Monoclinic Tl2SnCd2Te4 from first principles

This crystal was derived from Cs2SnZn2Te4 (C2/m) by replacing Cs by Tl, then replacing Zn by Cd.

We optimised the atoms and lattice with plane-wave r2SCAN in our DFT code, keeping the symmetry. We then ran the hybrid HSE06 (VASP) on the result. For comparison we relaxed it with PBEsol (our DFT code) and the hybrid HISS+SOC (our DFT code).

Computing times, on virtual CPUs of a shared AMD EPYC server
Method | k-points | One run
r2SCAN (our DFT code) | 6×6×3 | 1.8 min on 1 CPU
PBEsol (our DFT code) | 6×6×3 | 77 s on 1 CPU
mBJ (VASP) | 6×6×3 | not given
MS0 (VASP) | 6×6×3 | not given
HSE06 (VASP) | 3×3×2 | not given
HISS+SOC (our DFT code) | 4×4×2 | 3.2 min on 8 CPUs
One run is the wall time to compute the 9-atom cell from scratch, at fixed geometry with those k-points, plus any analysis of its bands, orbitals and charges, which differs between methods. Semilocal runs correct the energies, forces and stresses of HISS+SOC (our DFT code) for a coarse k-mesh, and a single run's time leaves them out.

HISS is a doubly range-separated hybrid on PBE, with exact exchange only at middle range.

Property | Method and value
Band gap (eV) | r2SCAN gives 0.77, HSE06 gives 0.96, PBEsol gives 0.34, HISS+SOC gives 0.95
Formation energy (eV/atom) | r2SCAN gives −0.393, PBEsol gives −0.280
Volume per atom (Å³) | r2SCAN gives 34.08, PBEsol gives 31.82, HISS+SOC gives 33.69
Bulk modulus (GPa) | PBEsol gives 26
Harmonic-mean electron mass (m_e) | PBEsol gives 0.146
Harmonic-mean hole mass (m_e) | r2SCAN gives 0.31, PBEsol gives 0.26, HISS+SOC gives 0.30
Shear modulus (GPa) | PBEsol gives 12
Debye temperature from elasticity (K) | PBEsol gives 136
Highest TO phonon at Γ (cm⁻¹) | r2SCAN gives 150, PBEsol gives 151

In r2SCAN the gap is indirect; the valence edge is mainly Te p.

At 0 K, r2SCAN finds no imaginary vibration at the zone centre.

The crystal is monoclinic, C2/m (No. 12), with a = 16.919 Å, b = 4.558 Å, c = 8.458 Å, β = 109.9°. Its sites are Cd 4i (0.3271, 0, 0.019); Sn 2a (0, 0, 0); Te 4i (0.2050, 0, 0.201), 4i (0.4892, 0, 0.257); Tl 4i (0.1174, 0, 0.556). Cd has 4 Te at 2.80 to 2.97 Å; Sn has 6 Te at 3.20 to 3.30 Å.